Crystal record: La3Ag2NiGa3 (P-62m)

La3Ag2NiGa3 was built from La3Rh2NiSn3 (P-62m) by replacing Rh by Ag, then replacing Sn by Ga.

Method
Structure relaxed by r2SCAN in a DFT program. Relaxed separately: the hybrid HSE06, PBEsol and the machine-learned potential SevenNet-l3i5.

Computing times, on virtual CPUs of a shared Intel Xeon server
Method | k-points | One run
r2SCAN | 5×5×8 | 3 min on 1 CPU
PBEsol | 5×5×8 | 2 min on 1 CPU
r2SCAN (second run) | 5×5×8 | 2.2 min on 1 CPU
HSE06 | 5×5×8 | 3.1 min on 8 CPUs
SevenNet-l3i5 | n/a | under 1 s on 1 CPU
PBEsol+DMFT (w2dynamics) | 8×6×6 | not given
One run is the wall time to compute the 9-atom cell from scratch, at fixed geometry with those k-points, plus any analysis of its bands, orbitals and charges, which differs between methods. DMFT's k-points and times are for primitive cells, which can have fewer atoms, and one run covers its bands and all the iterations of its loop.

The properties listed below are for a state with no moment on Ni. HSE06 tends to make a metal's bands too wide and its moments too large, so a GGA is often nearer to measurement. The density of states is a broadened average over interpolated bands, and can be 20% or more from the value at the Fermi level itself.

Properties
Property | Method and value
Formation energy (eV/atom) | r2SCAN gives −0.491, HSE06 gives −0.504, PBEsol gives −0.478, SevenNet-l3i5 gives −0.478
Volume per atom (Å³) | r2SCAN gives 22.45, HSE06 gives 22.71, PBEsol gives 21.47, SevenNet-l3i5 gives 23.27
Bulk modulus (GPa) | SevenNet-l3i5 gives 53
Density of states within 0.4 eV of E_F (states/eV per atom) | r2SCAN gives 0.67, HSE06 gives 0.56, PBEsol gives 0.72

It has no band gap in r2SCAN. It has none in HSE06 either. Dynamical mean-field theory (PBEsol+DMFT in w2dynamics; U = 8.5 eV and J = 0.93 eV on Ni d; no 4f states) describes the paramagnet at 600 K. Such results depend on U and J. The paramagnet is a Fermi liquid. It has a mass enhancement of 1.0 and no large unscreened d moment.

Stability
At 0 K, SevenNet-l3i5 finds no imaginary vibration in a supercell of 18 atoms.

Structure
The crystal is hexagonal (P-62m). Its primitive cell in extended XYZ format, in Å:
9
Lattice="7.4161 0 0 -3.7081 6.4225 0 0 0 4.2418" pbc="T T T"
Ni 0 0 0
Ag 0 4.282 2.121
Ag 3.708 2.141 2.121
Ga 5.825 0 2.121
Ga 0.796 1.378 2.121
Ga -2.912 5.044 2.121
La 2.902 0 0
La 2.257 3.91 0
La -1.451 2.513 0